Crystal record: Na2MnZnF6 (P4/mmm)

The starting structure is that of K2MgCuF6 (P4/mmm), with Cu replaced by Mn, Mg replaced by Zn, and K replaced by Na.

VASP relaxed the atoms and the lattice in PBE+U, with PBE PAW potentials (F, Na_pv, Mn_pv, Zn), a 520 eV cutoff, Gaussian smearing of 0.05 eV, U = 3.9 eV on Mn d and 4×4×3 k-points along the computed cell's own vectors. r2SCAN was run once at that geometry, with no U, from the same starting spins. The spins are collinear and spin–orbit coupling is left out, so no moment has an orbital part. An atom's moment is the part within a sphere round it, so the atoms' moments needn't add up to the cell's. In a test, such moments on V to Ni lay typically 0.2 to 0.4 μB from measured ordered moments. In a test, a search of spin orders like the one below ended with antiparallel spins for three in four known antiferromagnets, and with parallel ones for seven in eight ferromagnets.

Computing times, on virtual CPUs of a shared Intel Xeon server
Method | k-points | Work | Runs | Total CPU time
PBE+U (VASP) | 4×4×3 | 1 cell of 20 atoms, relaxed | 8 | 2.4 h
r2SCAN (VASP) | 4×4×3 | 1 cell of 20 atoms, fixed geometry | 1 | 43 min
A total includes any relaxation, mostly from another method's geometry, and further runs for band edges, spin states, other properties or references, whose cells and meshes can differ.

A machine-learned potential finds that the relaxed structure, once disturbed, distorts and gains about 84 meV per atom or more. The PBE+U formation energy is against the pure elements, each relaxed by the same method but with no U on Mn. It includes the fitted corrections of Wang et al. (2021) that the Materials Project uses: −0.462 eV for each F and −1.668 eV for each Mn. In a test on known compounds, such values lay typically 0.05 eV per atom from measured enthalpies, and over 0.18 in one case of ten. It doesn't show whether the crystal is stable against other compounds.

The crystal is tetragonal (P4/mmm). Its 20-atom cell in fractional coordinates:
a, b, c = 5.851, 5.851, 8.243 Å; α, β, γ = 90°, 90°, 90°
F 0 0 0.7418
F 0 0 0.2582
F 0.75 0.25 0
F 0.75 0.25 0.5
F 0.75 0.75 0
F 0.75 0.75 0.5
F 0.5 0.5 0.7418
F 0.5 0.5 0.2582
F 0.25 0.75 0
F 0.25 0.75 0.5
F 0.25 0.25 0
F 0.25 0.25 0.5
Na 0.5 0 0.7335
Na 0.5 0 0.2665
Na 0 0.5 0.7335
Na 0 0.5 0.2665
Mn 0 0 0
Mn 0.5 0.5 0
Zn 0 0 0.5
Zn 0.5 0.5 0.5

Spin moments in μB, in the same order of atoms:
PBE+U: 0.02 0.02 0.00 0.00 0.00 0.00 −0.02 −0.02 0.00 0.00 0.00 0.00 0.00 0.00 0.00 0.00 4.65 −4.65 0.01 −0.01
r2SCAN: 0.02 0.02 0.00 0.00 0.00 0.00 −0.02 −0.02 0.00 0.00 0.00 0.00 0.00 0.00 0.00 0.00 4.58 −4.58 0.01 −0.01

Property | Method and value
Net spin moment of the 20-atom cell | PBE+U gives 0.00 μB, r2SCAN gives 0.00 μB
Formation energy | PBE+U gives −2.799 eV/atom
Volume | PBE+U gives 14.11 Å³ per atom

In PBE+U the state given has antiparallel spins that cancel, and a gap at the computed k-points. Its spins started with sizes of 5 μB on Mn. The cell was doubled to hold this order. The crystal was first relaxed from a start with parallel spins, and two other patterns of signs were then tried at that geometry. The lower lay 21 meV per atom of Mn below the first state, so it was relaxed in its turn and is the one given. The first had parallel spins, with a net moment of 10.00 μB for this cell. An order that wasn't tried may lie lower. The relaxation kept the symmetry of the atoms and their starting spins. Any distortions of under 0.02 Å were then averaged out.